Relaxed structures: CaMnAsBi

In strained CaMnAsBi, one Mn atom in 10 was replaced by Fe or Ni. All runs used one cell of 40 atoms, in which the atoms and the lattice normal to the strained plane relaxed.

CaMnAsBi (I-4m2), under +3% of biaxial strain in the (001) plane (on the ordered crystal's own axes), spin-polarized, relaxed in PBE (Quantum ESPRESSO):
{"group": "I-4m2", "cell": {"a": 4.465, "c": 20.291}, "sites": [["As", "4e", 0, 0, 0.314], ["Bi", "4f", 0, 0.5, 0.5], ["Ca", "4e", 0, 0, 0.1259], ["Mn", "2c", 0, 0.5, 0.25], ["Mn", "2d", 0, 0.5, 0.75]]}

Fe substituting for Mn in CaMnAsBi (I-4m2), under +3% of biaxial strain in the (001) plane (on the ordered crystal's own axes), 1 in 10, spin-polarized, relaxed in PBE (Quantum ESPRESSO):
{"group": "I-4", "cell": {"a": 9.984, "c": 20.203}, "sites": [["As", "4e", 0, 0, 0.3135], ["As", "8g", 0.0977, 0.6943, 0.8135], ["As", "8g", 0.1002, 0.7012, 0.1866], ["Bi", "4f", 0, 0.5, 0.0005], ["Bi", "8g", 0.1, 0.2, 0.0018], ["Bi", "8g", 0.1006, 0.1998, 0.4989], ["Ca", "4e", 0, 0, 0.1259], ["Ca", "8g", 0.0984, 0.6965, 0.626], ["Ca", "8g", 0.0986, 0.7015, 0.3736], ["Fe", "2d", 0, 0.5, 0.75], ["Mn", "2c", 0, 0.5, 0.25], ["Mn", "8g", 0.0989, 0.2014, 0.7501], ["Mn", "8g", 0.1012, 0.1994, 0.2497]]}

Ni substituting for Mn in CaMnAsBi (I-4m2), under +3% of biaxial strain in the (001) plane (on the ordered crystal's own axes), 1 in 10, spin-polarized, relaxed in PBE (Quantum ESPRESSO):
{"group": "I-4", "cell": {"a": 9.984, "c": 20.166}, "sites": [["As", "4e", 0, 0, 0.3145], ["As", "8g", 0.0991, 0.6973, 0.8104], ["As", "8g", 0.0991, 0.6995, 0.186], ["Bi", "4f", 0, 0.5, 0.0005], ["Bi", "8g", 0.1006, 0.1991, 0.4964], ["Bi", "8g", 0.1007, 0.2002, 0.0006], ["Ca", "4e", 0, 0, 0.1272], ["Ca", "8g", 0.0938, 0.6888, 0.6307], ["Ca", "8g", 0.1019, 0.7009, 0.3722], ["Mn", "2c", 0, 0.5, 0.25], ["Mn", "8g", 0.1004, 0.1973, 0.7502], ["Mn", "8g", 0.1009, 0.1995, 0.2499], ["Ni", "2d", 0, 0.5, 0.75]]}
